Relaxed structures: Cu2SiTe3

In Cu2SiTe3, one Si atom in 4 was replaced by Ge or Sb. All runs used one cell of 24 atoms, in which the atoms and the lattice relaxed.

Cu2SiTe3 (Fdd2), relaxed in r2SCAN (VASP):
{"group": "Fdd2", "cell": {"a": 8.414, "b": 25.213, "c": 11.785}, "sites": [["Cu", "8a", 0, 0, 0.001], ["Cu", "8a", 0, 0, 0.5052], ["Cu", "16b", 0.0094, 0.3311, 0.0074], ["Si", "16b", 0.0139, 0.1665, 0.0058], ["Te", "16b", 0.0001, 0.4158, 0.1253], ["Te", "16b", 0.0009, 0.4181, 0.6346], ["Te", "16b", 0.0028, 0.2524, 0.6306]]}

Ge substituting for Si in Cu2SiTe3 (Fdd2), 1 in 4, relaxed in r2SCAN (VASP):
24
Lattice="-4.2153 0.005 -5.9109 4.2159 0.0066 -5.9113 -4.2179 -12.6195 0.0127" pbc="T T T"
Te -2.099 -8.371 -10.454
Te -2.171 -4.234 -10.404
Si -2.225 -10.499 -8.929
Cu -2.124 -6.317 -8.859
Si -2.007 -2.084 -8.936
Te -4.249 -6.32 -7.47
Te -4.219 -10.512 -7.397
Te 0.014 -6.348 -7.444
Te -0.006 -2.121 -7.405
Cu -4.137 -8.386 -5.996
Si -0.118 -8.397 -5.976
Ge -4.091 -4.198 -5.961
Cu -0.085 -4.241 -5.978
Cu 0.005 -0.009 -5.979
Te -6.297 -12.547 -4.497
Te 2.092 -0.054 -4.518
Te -2.11 -8.438 -4.44
Te -2.046 -4.188 -4.368
Cu -2.028 -10.574 -3.049
Cu -2.115 -6.326 -3.001
Cu -2.175 -2.025 -3.042
Te -4.207 -10.528 -1.589
Te -0.003 -1.996 -1.612
Cu -4.206 -12.586 -0.004

Ge substituting for Si in Cu2SiTe3 (Fdd2), 1 in 4, relaxed in PBEsol (VASP):
24
Lattice="-4.186 0.0071 -5.8791 4.1867 0.005 -5.8796 -4.1832 -12.5186 0.0132" pbc="T T T"
Te -2.059 -8.286 -10.398
Te -2.188 -4.216 -10.341
Si -2.198 -10.418 -8.882
Si -2.006 -2.064 -8.889
Cu -2.103 -6.265 -8.807
Te -4.215 -6.297 -7.442
Te 0.021 -6.271 -7.424
Te 0.011 -2.104 -7.357
Te -4.202 -10.434 -7.344
Cu -4.11 -8.326 -5.955
Cu -0.082 -4.208 -5.953
Si -0.102 -8.327 -5.947
Ge -4.07 -4.164 -5.924
Cu 0.004 -0.012 -5.945
Te -6.249 -12.47 -4.488
Te 2.077 -0.028 -4.508
Te -2.107 -8.372 -4.408
Te -2.004 -4.154 -4.336
Cu -2.009 -10.485 -3.024
Cu -2.094 -6.276 -2.99
Cu -2.162 -2.012 -3.023
Te -4.149 -10.457 -1.58
Te -0.021 -1.957 -1.602
Cu -4.174 -12.477 0.002

Sb substituting for Si in Cu2SiTe3 (Fdd2), 1 in 4, relaxed in r2SCAN (VASP):
24
Lattice="-4.1538 0.0283 -5.9667 4.2781 0.1145 -6.055 -4.3458 -12.7267 0.1978" pbc="T T T"
Te -2.075 -8.351 -10.467
Te -2.406 -4.266 -10.176
Si -1.893 -1.964 -9.102
Si -2.21 -10.502 -8.951
Cu -2.177 -6.399 -8.736
Te 0.024 -6.27 -7.459
Te 0.126 -2.075 -7.535
Te -4.204 -10.594 -7.385
Te -4.311 -6.497 -7.385
Cu 0.126 0.031 -6.088
Si -0.12 -8.342 -5.991
Sb -4.368 -4.061 -5.958
Cu -0.112 -4.147 -6.014
Cu -4.203 -8.536 -5.887
Te 2.288 0.013 -4.726
Te -6.327 -12.634 -4.42
Te -2.114 -8.472 -4.422
Te -2.059 -4.227 -4.36
Cu -2.137 -2.003 -3.109
Cu -2.033 -10.629 -3.032
Cu -2.178 -6.36 -2.952
Te 0.129 -1.692 -1.832
Te -4.224 -10.542 -1.513
Cu -4.248 -12.542 0.092

Sb substituting for Si in Cu2SiTe3 (Fdd2), 1 in 4, relaxed in PBEsol (VASP):
24
Lattice="-4.1202 0.0252 -5.9291 4.2386 0.1199 -6.0134 -4.3221 -12.6104 0.1984" pbc="T T T"
Te -2.059 -8.258 -10.39
Te -2.431 -4.253 -10.102
Si -1.864 -1.954 -9.058
Si -2.207 -10.409 -8.889
Cu -2.172 -6.35 -8.667
Te 0.148 -2.053 -7.475
Te 0.018 -6.19 -7.431
Te -4.203 -10.494 -7.315
Te -4.297 -6.433 -7.333
Si -0.125 -8.26 -5.956
Cu -0.114 -4.105 -5.991
Cu 0.121 0.036 -6.045
Sb -4.363 -3.997 -5.907
Cu -4.187 -8.45 -5.836
Te 2.27 0.037 -4.708
Te -6.285 -12.552 -4.398
Te -2.121 -8.39 -4.379
Te -2.031 -4.184 -4.336
Cu -2.11 -1.992 -3.079
Cu -2.033 -10.526 -3.004
Cu -2.169 -6.294 -2.941
Te 0.121 -1.675 -1.82
Te -4.178 -10.466 -1.512
Cu -4.219 -12.424 0.092
